Relaxed structures: MoS3

In MoS3, a fraction x of the Mo atoms was replaced by W. Every composition used one cell of 8 atoms with 2 of these sites, and the atoms and the lattice relaxed.

MoS3 (Imma), relaxed in SCAN+rVV10 (VASP):
{"group": "Imma", "cell": {"a": 6.841, "b": 8.031, "c": 5.514}, "sites": [["Mo", "4a", 0, 0, 0], ["S", "4e", 0, 0.25, 0.7872], ["S", "8g", 0.25, 0.1174, 0.25]]}

MoS3 (Imma), relaxed in LDA (SIESTA):
{"group": "Imma", "cell": {"a": 6.75, "b": 8.03, "c": 5.324}, "sites": [["Mo", "4a", 0, 0, 0], ["S", "4e", 0, 0.25, 0.776], ["S", "8g", 0.25, 0.1152, 0.25]]}

MoWS6 (C2/m), relaxed in PBEsol (our DFT code):
{"group": "C2/m", "cell": {"a": 9.746, "b": 6.743, "c": 5.477, "beta": 123.96}, "sites": [["Mo", "2a", 0, 0, 0], ["S", "4i", 0.2478, 0.5, 0.9595], ["S", "8j", 0.1142, 0.2497, 0.3632], ["W", "2d", 0, 0.5, 0.5]]}

MoWS6 (C2/m), relaxed in SCAN+rVV10 (VASP):
{"group": "C2/m", "cell": {"a": 9.742, "b": 6.794, "c": 5.52, "beta": 124.09}, "sites": [["Mo", "2a", 0, 0, 0], ["S", "4i", 0.2466, 0.5, 0.9579], ["S", "8j", 0.1151, 0.2503, 0.3643], ["W", "2d", 0, 0.5, 0.5]]}

MoWS6 (C2/m), relaxed in HSE06 (our DFT code):
{"group": "C2/m", "cell": {"a": 9.769, "b": 6.765, "c": 5.576, "beta": 124.46}, "sites": [["Mo", "2a", 0, 0, 0], ["S", "4i", 0.2464, 0.5, 0.9503], ["S", "8j", 0.1162, 0.2496, 0.3644], ["W", "2d", 0, 0.5, 0.5]]}

MoWS6 (C2/m), relaxed in HISS (our DFT code):
{"group": "C2/m", "cell": {"a": 9.67, "b": 6.791, "c": 5.573, "beta": 124.67}, "sites": [["Mo", "2a", 0, 0, 0], ["S", "4i", 0.245, 0.5, 0.9554], ["S", "8j", 0.1179, 0.2503, 0.3656], ["W", "2d", 0, 0.5, 0.5]]}

MoWS6 (C2/m), relaxed in LDA (SIESTA):
{"group": "C2/m", "cell": {"a": 9.651, "b": 6.724, "c": 5.343, "beta": 123.37}, "sites": [["Mo", "2a", 0, 0, 0], ["S", "4i", 0.2475, 0.5, 0.9695], ["S", "8j", 0.1136, 0.25, 0.3624], ["W", "2d", 0, 0.5, 0.5]]}

WS3 (Imma), relaxed in r2SCAN (our DFT code):
{"group": "Imma", "cell": {"a": 6.723, "b": 8.199, "c": 5.637}, "sites": [["S", "4e", 0, 0.25, 0.7995], ["S", "8g", 0.25, 0.1098, 0.25], ["W", "4a", 0, 0, 0]]}

WS3 (Imma), relaxed in SCAN+rVV10 (VASP):
{"group": "Imma", "cell": {"a": 6.721, "b": 8.156, "c": 5.553}, "sites": [["S", "4e", 0, 0.25, 0.7945], ["S", "8g", 0.25, 0.1104, 0.25], ["W", "4a", 0, 0, 0]]}

WS3 (Imma), relaxed in HSE06 (our DFT code):
{"group": "Imma", "cell": {"a": 6.702, "b": 8.139, "c": 5.605}, "sites": [["S", "4e", 0, 0.25, 0.8004], ["S", "8g", 0.25, 0.1128, 0.25], ["W", "4a", 0, 0, 0]]}

WS3 (Imma), relaxed in HISS (our DFT code):
{"group": "Imma", "cell": {"a": 6.73, "b": 8.049, "c": 5.557}, "sites": [["S", "4e", 0, 0.25, 0.7951], ["S", "8g", 0.25, 0.1158, 0.25], ["W", "4a", 0, 0, 0]]}

WS3 (Imma), relaxed in LDA (SIESTA):
{"group": "Imma", "cell": {"a": 6.691, "b": 8.109, "c": 5.365}, "sites": [["S", "4e", 0, 0.25, 0.7813], ["S", "8g", 0.25, 0.1115, 0.25], ["W", "4a", 0, 0, 0]]}
